Relaxed structures: TiNbC2

In TiNbC2, every Ti atom was replaced by Cr, Zr or Hf. Each began in the structure of TiNbC2, and the atoms and the lattice relaxed within its symmetry.

HfNbC2 (P-6m2), held on the lattice of TiNbC2, relaxed in PBE:
{"group": "P-6m2", "cell": {"a": 3.05, "c": 5.585}, "sites": [["C", "2h", "1/3", "2/3", 0.2417], ["Hf", "1f", "2/3", "1/3", 0.5], ["Nb", "1e", "2/3", "1/3", 0]]}
